Relaxed structures: Li4NF

One point defect at a time was put into Li4NF: N vacancy; F vacancy; F interstitial. The perfect cell has 24 atoms. Its lattice was held, and the atoms relaxed.

A neutral N vacancy in Li4NF (I41/a), 24-atom cell, spin-polarized, relaxed in PBEsol (Quantum ESPRESSO):
23
Lattice="-2.4182 -2.4182 -4.9214 -2.4182 -2.4182 4.9214 -4.8364 4.8364 0" pbc="T T T"
F -2.418 -2.418 -4.608
Li -3.929 -1.478 -4.104
Li -5.744 1.478 -4.104
N -4.835 -2.369 -2.397
N -4.838 2.369 -2.397
Li -3.391 -1.247 -1.687
Li -6.282 1.247 -1.687
Li -4.073 -3.461 -0.909
Li -5.6 3.461 -0.909
Li -5.734 -1.405 -0.832
Li -3.939 1.405 -0.832
F -4.836 0 0.231
Li -3.474 -0.961 1.05
Li -6.199 0.961 1.05
Li -6.255 -1.464 1.521
Li -3.418 1.464 1.521
Li -1.25 -1.235 1.616
Li -8.422 1.235 1.616
F -4.785 -2.335 2.168
F -4.888 2.335 2.168
Li -4.001 -0.977 3.329
Li -5.671 0.977 3.329
N -4.836 0 4.867

A neutral F vacancy in Li4NF (I41/a), 24-atom cell, spin-polarized, relaxed in PBEsol (Quantum ESPRESSO):
23
Lattice="-2.4182 -2.4182 -4.9214 -2.4182 -2.4182 4.9214 -4.8364 4.8364 0" pbc="T T T"
N -4.836 0 -4.913
Li -3.87 -1.494 -4.016
Li -5.803 1.494 -4.016
N -4.837 -2.408 -2.461
F -2.436 0.018 -2.46
N -4.835 2.408 -2.461
Li -3.308 -1.416 -1.603
Li -6.364 1.416 -1.603
Li -3.921 -3.37 -0.897
Li -5.734 -1.436 -0.87
Li -3.939 1.436 -0.87
Li -5.752 3.37 -0.897
N -2.418 -2.418 -0.009
F -4.836 0 0.009
Li -3.383 -0.891 0.86
Li -6.29 0.891 0.86
Li -3.408 -3.304 1.6
Li -6.247 -1.51 1.584
Li -3.426 1.51 1.584
Li -6.264 3.304 1.6
F -4.819 2.4 2.462
Li -3.936 -0.993 3.337
Li -5.737 0.993 3.337

A neutral F interstitial in Li4NF (I41/a), 24-atom cell, spin-polarized, relaxed in PBEsol (Quantum ESPRESSO):
25
Lattice="-2.4182 -2.4182 -4.9214 -2.4182 -2.4182 4.9214 -4.8364 4.8364 0" pbc="T T T"
F -2.418 -2.418 -4.228
Li -3.878 -1.424 -3.98
Li -5.795 1.424 -3.98
F -7.123 0.021 -2.468
F -2.55 -0.021 -2.468
Li -3.368 -1.506 -1.622
Li -6.305 1.506 -1.622
Li -5.872 -1.274 -1.119
Li -3.801 1.274 -1.119
Li -4 -3.528 -0.653
Li -5.673 3.528 -0.653
F -4.836 0 -0.06
N -2.418 -2.418 -0.039
Li -3.375 -0.883 0.771
Li -6.297 0.883 0.771
Li -6.115 -1.506 1.375
Li -3.557 1.506 1.375
Li -3.357 -3.35 1.768
Li -6.315 3.35 1.768
N -7.138 -0.162 2.351
N -2.534 0.162 2.351
F -2.418 -2.418 3.176
Li -3.849 -1.038 3.245
Li -5.823 1.038 3.245
N -4.836 0 4.809
